Relaxed structures: CuInSe2

In CuInSe2, one In atom in 8 was replaced by Ca, Y or Rh. All runs used one cell of 32 atoms, in which the atoms and the lattice relaxed.

Ca substituting for In in CuInSe2 (I-42d), 1 in 8, relaxed in r2SCAN (VASP):
{"group": "I-4", "cell": {"a": 8.204, "c": 23.633}, "sites": [["Ca", "2b", 0, 0, 0.5], ["Cu", "4e", 0, 0, 0.2547], ["Cu", "4f", 0, 0.5, 0.5015], ["Cu", "8g", 0.2458, 0.7539, 0.8737], ["In", "2a", 0, 0, 0], ["In", "2c", 0, 0.5, 0.25], ["In", "2d", 0, 0.5, 0.75], ["In", "8g", 0.2423, 0.2511, 0.8744], ["Se", "8g", 0.0132, 0.7608, 0.3141], ["Se", "8g", 0.0138, 0.2652, 0.0624], ["Se", "8g", 0.0159, 0.2768, 0.5679], ["Se", "8g", 0.0162, 0.771, 0.8091]]}

Ca substituting for In in CuInSe2 (I-42d), 1 in 8, relaxed in PBEsol (VASP):
{"group": "I-4", "cell": {"a": 8.147, "c": 23.497}, "sites": [["Ca", "2b", 0, 0, 0.5], ["Cu", "4e", 0, 0, 0.2548], ["Cu", "4f", 0, 0.5, 0.501], ["Cu", "8g", 0.2455, 0.7543, 0.8737], ["In", "2a", 0, 0, 0], ["In", "2c", 0, 0.5, 0.25], ["In", "2d", 0, 0.5, 0.75], ["In", "8g", 0.2423, 0.2512, 0.8746], ["Se", "8g", 0.0154, 0.7629, 0.3142], ["Se", "8g", 0.016, 0.2673, 0.0624], ["Se", "8g", 0.0181, 0.2784, 0.5675], ["Se", "8g", 0.0182, 0.773, 0.8092]]}

Y substituting for In in CuInSe2 (I-42d), 1 in 8, relaxed in r2SCAN (VASP):
{"group": "I-4", "cell": {"a": 8.229, "c": 23.483}, "sites": [["Cu", "4e", 0, 0, 0.2525], ["Cu", "4f", 0, 0.5, 0.0001], ["Cu", "8g", 0.2482, 0.2497, 0.1257], ["In", "2a", 0, 0, 0], ["In", "2c", 0, 0.5, 0.25], ["In", "2d", 0, 0.5, 0.75], ["In", "8g", 0.2444, 0.2463, 0.8734], ["Se", "8g", 0.0114, 0.2723, 0.566], ["Se", "8g", 0.0128, 0.7625, 0.3132], ["Se", "8g", 0.0149, 0.2643, 0.0625], ["Se", "8g", 0.0176, 0.7676, 0.8105], ["Y", "2b", 0, 0, 0.5]]}

Y substituting for In in CuInSe2 (I-42d), 1 in 8, relaxed in PBEsol (VASP):
{"group": "I-4", "cell": {"a": 8.175, "c": 23.325}, "sites": [["Cu", "4e", 0, 0, 0.2524], ["Cu", "4f", 0, 0.5, 0.0003], ["Cu", "8g", 0.2483, 0.2494, 0.1254], ["In", "2a", 0, 0, 0], ["In", "2c", 0, 0.5, 0.25], ["In", "2d", 0, 0.5, 0.75], ["In", "8g", 0.2449, 0.2465, 0.8735], ["Se", "8g", 0.0134, 0.2739, 0.5657], ["Se", "8g", 0.0154, 0.7647, 0.3132], ["Se", "8g", 0.0169, 0.2664, 0.0625], ["Se", "8g", 0.0196, 0.7696, 0.8107], ["Y", "2b", 0, 0, 0.5]]}

Rh substituting for In in CuInSe2 (I-42d), 1 in 8, relaxed in r2SCAN (VASP):
{"group": "I-4", "cell": {"a": 8.212, "c": 22.805}, "sites": [["Cu", "4e", 0, 0, 0.2477], ["Cu", "4f", 0, 0.5, 0.5011], ["Cu", "8g", 0.2401, 0.2488, 0.6228], ["In", "2a", 0, 0, 0], ["In", "2c", 0, 0.5, 0.25], ["In", "2d", 0, 0.5, 0.75], ["In", "8g", 0.2386, 0.751, 0.6212], ["Rh", "2b", 0, 0, 0.5], ["Se", "8g", 0.0137, 0.7676, 0.3127], ["Se", "8g", 0.0139, 0.2645, 0.0633], ["Se", "8g", 0.0152, 0.7616, 0.8148], ["Se", "8g", 0.0198, 0.2535, 0.5543]]}

Rh substituting for In in CuInSe2 (I-42d), 1 in 8, relaxed in PBEsol (VASP):
{"group": "I-4", "cell": {"a": 8.151, "c": 22.724}, "sites": [["Cu", "4e", 0, 0, 0.2473], ["Cu", "4f", 0, 0.5, 0.5019], ["Cu", "8g", 0.2426, 0.2473, 0.623], ["In", "2a", 0, 0, 0], ["In", "2c", 0, 0.5, 0.25], ["In", "2d", 0, 0.5, 0.75], ["In", "8g", 0.2384, 0.751, 0.6213], ["Rh", "2b", 0, 0, 0.5], ["Se", "8g", 0.0152, 0.2676, 0.0629], ["Se", "8g", 0.0155, 0.7701, 0.3124], ["Se", "8g", 0.0179, 0.7637, 0.8151], ["Se", "8g", 0.0226, 0.2516, 0.5545]]}
